Relaxed structures: Sc4RhNi2

One point defect at a time was put into Sc4RhNi2: Sc vacancy (11-fold site); Ni interstitial. The perfect cell has 28 atoms. Its lattice was held, and the atoms relaxed.

Sc4RhNi2 (R-3m), relaxed in PBEsol:
{"group": "R-3m", "cell": {"a": 4.418, "c": 21.562}, "sites": [["Ni", "6c", 0, 0, 0.2538], ["Rh", "3a", 0, 0, 0], ["Sc", "6c", 0, 0, 0.1269], ["Sc", "6c", 0, 0, 0.3786]]}

Sc4RhNi2 (R-3m), relaxed in r2SCAN+rVV10:
{"group": "R-3m", "cell": {"a": 4.435, "c": 21.7}, "sites": [["Ni", "6c", 0, 0, 0.2536], ["Rh", "3a", 0, 0, 0], ["Sc", "6c", 0, 0, 0.1269], ["Sc", "6c", 0, 0, 0.3786]]}

A neutral Sc vacancy (11-fold site) in Sc4RhNi2 (R-3m), 28-atom cell, relaxed in r2SCAN:
{"group": "R3m", "cell": {"a": 8.9, "c": 21.787}, "sites": [["Ni", "3a", 0, 0, 0.2548], ["Ni", "3a", 0, 0, 0.7391], ["Ni", "9b", 0.0011, 0.5005, 0.7468], ["Ni", "9b", 0.0156, 0.5078, 0.254], ["Rh", "3a", 0, 0, 0.0002], ["Rh", "9b", 0.0056, 0.5028, 0.0011], ["Sc", "3a", 0, 0, 0.1277], ["Sc", "3a", 0, 0, 0.3855], ["Sc", "3a", 0, 0, 0.6224], ["Sc", "9b", 0.0086, 0.5043, 0.6166], ["Sc", "9b", 0.1688, 0.3377, 0.7091], ["Sc", "9b", 0.171, 0.342, 0.2053], ["Sc", "9b", 0.189, 0.378, 0.4662]]}

A neutral Sc vacancy (11-fold site) in Sc4RhNi2 (R-3m), 28-atom cell, relaxed in PBEsol:
{"group": "R3m", "cell": {"a": 8.837, "c": 21.562}, "sites": [["Ni", "3a", 0, 0, 0.2554], ["Ni", "3a", 0, 0, 0.7387], ["Ni", "9b", 0.0013, 0.5006, 0.7464], ["Ni", "9b", 0.0151, 0.5075, 0.2543], ["Rh", "3a", 0, 0, 0.9997], ["Rh", "9b", 0.006, 0.503, 0.0012], ["Sc", "3a", 0, 0, 0.1279], ["Sc", "3a", 0, 0, 0.3865], ["Sc", "3a", 0, 0, 0.6222], ["Sc", "9b", 0.008, 0.504, 0.6163], ["Sc", "9b", 0.1691, 0.3381, 0.7092], ["Sc", "9b", 0.1715, 0.3429, 0.205], ["Sc", "9b", 0.1897, 0.3793, 0.4665]]}

A neutral Sc vacancy (11-fold site) in Sc4RhNi2 (R-3m), 28-atom cell, relaxed in r2SCAN+rVV10:
{"group": "R3m", "cell": {"a": 8.869, "c": 21.7}, "sites": [["Ni", "3a", 0, 0, 0.255], ["Ni", "3a", 0, 0, 0.7389], ["Ni", "9b", 0.001, 0.5005, 0.7466], ["Ni", "9b", 0.0149, 0.5075, 0.2542], ["Rh", "3a", 0, 0, 0.9997], ["Rh", "9b", 0.0057, 0.5028, 0.0011], ["Sc", "3a", 0, 0, 0.1279], ["Sc", "3a", 0, 0, 0.3862], ["Sc", "3a", 0, 0, 0.6222], ["Sc", "9b", 0.0084, 0.5042, 0.6162], ["Sc", "9b", 0.1689, 0.3379, 0.7093], ["Sc", "9b", 0.1712, 0.3423, 0.205], ["Sc", "9b", 0.1897, 0.3793, 0.4666]]}

A neutral Ni interstitial in Sc4RhNi2 (R-3m), 28-atom cell, relaxed in r2SCAN:
{"group": "R-3m", "cell": {"a": 8.9, "c": 21.787}, "sites": [["Ni", "3a", 0, 0, 0], ["Ni", "6c", 0, 0, 0.2467], ["Ni", "18h", 0.0035, 0.5018, 0.7526], ["Rh", "3b", 0, 0, 0.5], ["Rh", "9d", 0, 0.5, 0.5], ["Sc", "6c", 0, 0, 0.1234], ["Sc", "6c", 0, 0, 0.3731], ["Sc", "18h", 0.0011, 0.5006, 0.1217], ["Sc", "18h", 0.0015, 0.5007, 0.3732]]}

A neutral Ni interstitial in Sc4RhNi2 (R-3m), 28-atom cell, relaxed in PBEsol:
{"group": "R-3m", "cell": {"a": 8.837, "c": 21.562}, "sites": [["Ni", "3a", 0, 0, 0], ["Ni", "6c", 0, 0, 0.2465], ["Ni", "18h", 0.0037, 0.5018, 0.753], ["Rh", "3b", 0, 0, 0.5], ["Rh", "9d", 0, 0.5, 0.5], ["Sc", "6c", 0, 0, 0.1234], ["Sc", "6c", 0, 0, 0.3731], ["Sc", "18h", 0.0012, 0.5006, 0.1214], ["Sc", "18h", 0.0015, 0.5007, 0.3731]]}

A neutral Ni interstitial in Sc4RhNi2 (R-3m), 28-atom cell, relaxed in r2SCAN+rVV10:
{"group": "R-3m", "cell": {"a": 8.869, "c": 21.7}, "sites": [["Ni", "3a", 0, 0, 0], ["Ni", "6c", 0, 0, 0.2465], ["Ni", "18h", 0.0037, 0.5018, 0.7528], ["Rh", "3b", 0, 0, 0.5], ["Rh", "9d", 0, 0.5, 0.5], ["Sc", "6c", 0, 0, 0.1233], ["Sc", "6c", 0, 0, 0.3729], ["Sc", "18h", 0.0012, 0.5006, 0.1214], ["Sc", "18h", 0.0018, 0.5009, 0.373]]}
